Relaxed structures: Ca2AuAgSb4

One point defect at a time was put into Ca2AuAgSb4: Ca-on-Sb antisite (site 1 of 3); Au vacancy. The perfect cell has 32 atoms. Its lattice was held, and the atoms relaxed.

A neutral Ca-on-Sb antisite (site 1 of 3) in Ca2AuAgSb4 (P-4m2), 32-atom cell, relaxed in PBEsol:
32
Lattice="0 8.8565 0 -8.8565 0 0 4.4282 4.4282 9.8244" pbc="T T T"
Ag -6.49 2.214 0.101
Ag -2.367 2.214 0.101
Au 0 4.515 0.14
Au 0 8.77 0.14
Sb -6.57 4.473 1.71
Sb -2.287 4.473 1.71
Sb -6.57 8.811 1.71
Sb -2.287 8.811 1.71
Ca 0 2.214 2.43
Ca -4.428 2.214 2.543
Ca -4.428 6.642 2.462
Ca 0 6.642 2.476
Sb -4.428 4.449 4.948
Sb -6.63 6.642 4.934
Sb -2.226 6.642 4.934
Sb -4.428 8.836 4.948
Sb 0 4.433 4.957
Sb 0 8.852 4.957
Sb -2.209 11.071 4.988
Sb 2.209 11.071 4.988
Ca -2.37 4.574 7.438
Ca 2.37 4.574 7.438
Ca -2.37 8.711 7.438
Ca 2.37 8.711 7.438
Ca 0 11.071 7.364
Sb 0 6.642 8.023
Sb -4.428 11.071 8.149
Sb -4.428 6.642 8.413
Au 0 9.009 9.601
Au 0 13.132 9.601
Ag -2.018 11.071 9.7
Ag 2.018 11.071 9.7

A neutral Au vacancy in Ca2AuAgSb4 (P-4m2), 32-atom cell, relaxed in PBEsol:
{"group": "I-4m2", "cell": {"a": 8.856, "c": 19.649}, "sites": [["Ag", "8g", 0.2482, 0.2482, 0.5], ["Au", "2b", 0, 0, 0.5], ["Au", "4f", 0, 0.5, 0.0022], ["Ca", "8i", 0, 0.247, 0.1223], ["Ca", "8i", 0, 0.2575, 0.6228], ["Sb", "2c", 0, 0.5, 0.25], ["Sb", "2d", 0, 0.5, 0.75], ["Sb", "4e", 0, 0, 0.2518], ["Sb", "8h", 0.2496, 0.2504, 0.75], ["Sb", "8i", 0, 0.245, 0.9161], ["Sb", "8i", 0, 0.2473, 0.409]]}
